Computed properties of TiPd7 (P-6m2)

This crystal was modelled from TiNi7 (P-6m2) by replacing Ni by Pd.

We optimised the atoms and lattice with plane-wave r2SCAN in our DFT code, keeping the symmetry. For comparison we relaxed it with PBEsol (our DFT code), the machine-learned potential PET-OMat-S and MS-B86bl (VASP).

Computing times, on virtual CPUs of a shared AMD EPYC server
Method | k-points | One run
r2SCAN (our DFT code) | 8×8×9 | 81 s on 1 CPU
PBEsol (our DFT code) | 8×8×9 | 49 s on 1 CPU
r2SCAN+rVV10 (VASP) | 8×8×9 | not given
MS-B86bl (VASP) | 8×8×9 | not given
PET-OMat-S | n/a | under 1 s on 1 CPU
PBEsol+DMFT (w2dynamics) | 10×10×10 | not given
One run is the wall time to compute the 8-atom cell from scratch, at fixed geometry with those k-points, plus any analysis of its bands, orbitals and charges, which differs between methods. DMFT's k-points and times are for primitive cells, which can have fewer atoms, and one run covers its bands and all the iterations of its loop.

MS-B86bl is a meta-GGA “made simple”, meant for molecules on metals. The density of states is a broadened average over interpolated bands, and can be 20% or more from the value at the Fermi level itself.

The crystal is hexagonal (P-6m2). Its primitive cell in fractional coordinates:
a, b, c = 5.545, 5.545, 4.472 Å; α, β, γ = 90°, 90°, 120°
Ti 0 0 0
Pd 0.3333 0.6667 0.5
Pd 0.4989 0.5011 0
Pd 0.0022 0.5011 0
Pd 0.4989 0.9978 0
Pd 0.8351 0.1649 0.5
Pd 0.3297 0.1649 0.5
Pd 0.8351 0.6703 0.5

Property | Method and value
Formation energy (eV/atom) | r2SCAN gives −0.344, PBEsol gives −0.342, PET-OMat-S gives −0.351, MS-B86bl gives −0.349
Volume per atom (Å³) | r2SCAN gives 14.89, PBEsol gives 14.56, PET-OMat-S gives 15.23, MS-B86bl gives 14.77
Bulk modulus (GPa) | r2SCAN gives 189, PBEsol gives 204, PET-OMat-S gives 173
Density of states at E_F (states/eV per atom) | r2SCAN gives 0.97, PBEsol gives 1.14, MS-B86bl gives 1.13
Shear modulus (GPa) | r2SCAN gives 53, PBEsol gives 60, PET-OMat-S gives 53
Debye temperature from elasticity (K) | r2SCAN gives 299, PBEsol gives 316, PET-OMat-S gives 300
Highest phonon at Γ (cm⁻¹) | PBEsol gives 231, PET-OMat-S gives 213

It has no band gap in r2SCAN, and the states at the Fermi level are mainly Pd d. Dynamical mean-field theory (PBEsol+DMFT in w2dynamics; U = 5.1 eV and J = 0.7 eV on Pd d; U = 3.7 eV and J = 0.57 eV on Ti d) describes the paramagnet at 600 K. Such results depend on U and J. The paramagnet is a Fermi liquid. It has a mass enhancement of 1.1 and no large unscreened d moment.

At 0 K, PBEsol finds no imaginary vibration at the zone centre.